Relaxed structures: CdHg2Se2Te

Films of CdHg2Se2Te with (100) faces were cut to different thicknesses. Each has the bulk's composition, and bare surfaces. Indices refer to the conventional cell of the ordered crystal (Cmc21). The in-plane lattice was held at the bulk's, and all atoms relaxed.

The (100) surface of CdHg2Se2Te (Cmc21), 6.6 Å film, relaxed in r2SCAN:
12
Lattice="7.3013 0 0 0 7.7098 0 0 0 17.5402" pbc="T T F"
Se 2.603 2.364 6.418
Se 6.254 5.345 6.418
Hg 0.225 3.175 6.939
Hg 3.876 4.534 6.939
Cd 3.319 1.334 8.77
Te 6.192 1.406 8.77
Te 2.542 6.303 8.77
Cd 6.969 6.376 8.77
Hg 0.225 3.175 10.601
Hg 3.876 4.534 10.601
Se 2.603 2.364 11.122
Se 6.254 5.345 11.122

The (100) surface of CdHg2Se2Te (Cmc21), 6.6 Å film, relaxed in PBEsol:
12
Lattice="7.2341 0 0 0 7.6396 0 0 0 17.5402" pbc="T T F"
Se 2.59 2.359 6.428
Se 6.207 5.281 6.428
Hg 0.207 3.106 6.974
Hg 3.824 4.533 6.974
Te 6.138 1.349 8.77
Cd 3.296 1.374 8.77
Te 2.521 6.29 8.77
Cd 6.913 6.265 8.77
Hg 0.207 3.106 10.566
Hg 3.824 4.533 10.566
Se 2.59 2.359 11.113
Se 6.207 5.281 11.113

The (100) surface of CdHg2Se2Te (Cmc21), 13.2 Å film, relaxed in r2SCAN:
24
Lattice="7.3013 0 0 0 7.7098 0 0 0 24.1551" pbc="T T F"
Se 2.687 2.4 6.387
Se 6.337 5.309 6.387
Hg 0.307 3.156 6.964
Hg 3.957 4.554 6.964
Te 6.254 1.343 8.704
Cd 3.401 1.385 8.736
Cd 7.052 6.324 8.736
Te 2.604 6.367 8.704
Se 2.613 2.575 10.978
Hg 7.208 2.6 11.045
Hg 3.557 5.11 11.045
Se 6.263 5.135 10.978
Hg 3.557 1.255 13.11
Hg 7.208 6.455 13.11
Se 6.263 1.28 13.177
Se 2.613 6.43 13.177
Cd 7.052 2.47 15.419
Cd 3.401 5.24 15.419
Te 2.604 2.512 15.451
Te 6.254 5.198 15.451
Hg 3.957 0.699 17.191
Hg 0.307 7.011 17.191
Se 6.337 1.454 17.768
Se 2.687 6.255 17.768

The (100) surface of CdHg2Se2Te (Cmc21), 13.2 Å film, relaxed in PBEsol:
24
Lattice="7.2341 0 0 0 7.6396 0 0 0 24.1551" pbc="T T F"
Se 2.664 2.393 6.424
Se 6.281 5.247 6.424
Hg 0.281 3.091 7.029
Hg 3.898 4.548 7.029
Cd 3.375 1.395 8.749
Cd 6.992 6.245 8.749
Te 6.197 1.31 8.752
Te 2.58 6.33 8.752
Se 2.594 2.547 10.991
Se 6.211 5.093 10.991
Hg 7.151 2.593 11.055
Hg 3.534 5.047 11.055
Hg 3.534 1.227 13.1
Hg 7.151 6.412 13.1
Se 6.211 1.273 13.165
Se 2.594 6.367 13.165
Cd 6.992 2.425 15.406
Te 2.58 2.51 15.403
Te 6.197 5.129 15.403
Cd 3.375 5.214 15.406
Hg 3.898 0.728 17.126
Hg 0.281 6.911 17.126
Se 6.281 1.427 17.731
Se 2.664 6.213 17.731

The (100) surface of CdHg2Se2Te (Cmc21), 19.8 Å film, relaxed in r2SCAN:
36
Lattice="7.3013 0 0 0 7.7098 0 0 0 30.77" pbc="T T F"
Se 2.712 2.393 6.367
Se 6.362 5.317 6.367
Hg 0.336 3.166 6.931
Hg 3.987 4.544 6.931
Te 6.278 1.343 8.665
Cd 3.425 1.386 8.724
Cd 7.076 6.324 8.724
Te 2.628 6.367 8.665
Se 2.638 2.576 10.961
Hg 7.233 2.601 10.999
Hg 3.582 5.109 10.999
Se 6.288 5.133 10.961
Hg 3.602 1.243 13.089
Se 6.292 1.27 13.132
Se 2.641 6.44 13.132
Hg 7.253 6.467 13.089
Cd 7.071 2.438 15.385
Te 2.605 2.552 15.385
Te 6.256 5.158 15.385
Cd 3.42 5.272 15.385
Se 6.292 1.27 17.638
Se 2.641 6.44 17.638
Hg 3.602 1.243 17.681
Hg 7.253 6.467 17.681
Se 2.638 2.576 19.809
Hg 7.233 2.601 19.771
Hg 3.582 5.109 19.771
Se 6.288 5.133 19.809
Cd 3.425 1.386 22.046
Cd 7.076 6.324 22.046
Te 6.278 1.343 22.105
Te 2.628 6.367 22.105
Hg 0.336 3.166 23.839
Hg 3.987 4.544 23.839
Se 2.712 2.393 24.403
Se 6.362 5.317 24.403

The (100) surface of CdHg2Se2Te (Cmc21), 19.8 Å film, relaxed in PBEsol:
36
Lattice="7.2341 0 0 0 7.6396 0 0 0 30.77" pbc="T T F"
Se 2.687 2.396 6.428
Se 6.304 5.244 6.428
Hg 0.301 3.086 7.03
Hg 3.918 4.553 7.03
Te 6.218 1.301 8.749
Te 2.601 6.339 8.749
Cd 3.397 1.406 8.756
Cd 7.014 6.234 8.756
Se 2.619 2.555 10.999
Hg 7.177 2.585 11.046
Hg 3.56 5.055 11.046
Se 6.236 5.085 10.999
Hg 3.574 1.231 13.109
Hg 7.191 6.408 13.109
Se 6.239 1.257 13.152
Se 2.621 6.383 13.152
Cd 7.012 2.417 15.385
Te 2.586 2.532 15.385
Te 6.203 5.108 15.385
Cd 3.395 5.222 15.385
Se 6.239 1.257 17.618
Se 2.621 6.383 17.618
Hg 3.574 1.231 17.661
Hg 7.191 6.408 17.661
Hg 7.177 2.585 19.724
Hg 3.56 5.055 19.724
Se 2.619 2.555 19.771
Se 6.236 5.085 19.771
Te 6.218 1.301 22.021
Cd 3.397 1.406 22.014
Cd 7.014 6.234 22.014
Te 2.601 6.339 22.021
Hg 0.301 3.086 23.74
Hg 3.918 4.553 23.74
Se 2.687 2.396 24.342
Se 6.304 5.244 24.342
